Ni3RuGeSi (Pmn21)

This crystal was modelled from Ni4GeSi (Pmn21; itself made from Ni2Si by substitution) by replacing 25% of the Ni by Ru in an ordered pattern.

Method
The geometry is from PBEsol (420 eV cutoff) under symmetry constraints. Values from the machine-learned potential MACE-MPA-0 and r2SCAN follow a separate relaxation.

Computing times, on virtual CPUs of a shared Intel Xeon (Granite Rapids) server
Method | k-points | One run
PBEsol | 9×7×5 | 4.6 min on 1 CPU
r2SCAN | 9×7×5 | 2.7 min on 2 CPUs
MACE-MPA-0 | n/a | under 1 s on 1 CPU
One run is the wall time to compute the 12-atom cell from scratch, at fixed geometry with those k-points, plus any analysis of its bands, orbitals and charges, which differs between methods.

The density of states is a broadened average over interpolated bands, and can be 20% or more from the value at the Fermi level itself. The orbitals' densities at the program's own Fermi level add up to more than the PBEsol density of states. Two such values in three are over 10% too low, and some by half. The properties listed below are for a state with no moment on Ni.

Properties
Property | PBEsol | MACE-MPA-0 | r2SCAN
Formation energy (eV/atom) | −0.452 | −0.380 | −0.375
Volume per atom (Å³) | 11.68 | 12.03 | 11.80
Bulk modulus (GPa) | n/a | 194 | n/a
Density of states within 0.4 eV of E_F (states/eV per atom) | 0.58 | n/a | 0.56

It has no band gap in PBEsol, and the states at the Fermi level are mainly Ni d and Ru d.

Stability
At 0 K, MACE-MPA-0 finds no imaginary vibration in a supercell of 48 atoms. Its PBEsol energy of mixing from Ni4GeSi and Ru4GeSi in the Pmn21 structure is −20 meV/atom.

Structure
The crystal is orthorhombic (Pmn21). Its primitive cell in extended XYZ format, in Å:
12
Lattice="3.7069 0 0 0 5.2553 0 0 0 7.1943" pbc="T T T"
Si 0 0.174 4.389
Si 1.853 5.081 0.792
Ru 1.853 1.507 5.075
Ru 0 3.748 1.478
Ni 0 1.059 2.09
Ni 1.853 4.196 5.687
Ni 1.853 2.05 0.492
Ni 0 0.397 6.734
Ni 1.853 4.858 3.137
Ni 0 3.205 4.089
Ge 1.853 2.467 2.802
Ge 0 2.789 6.399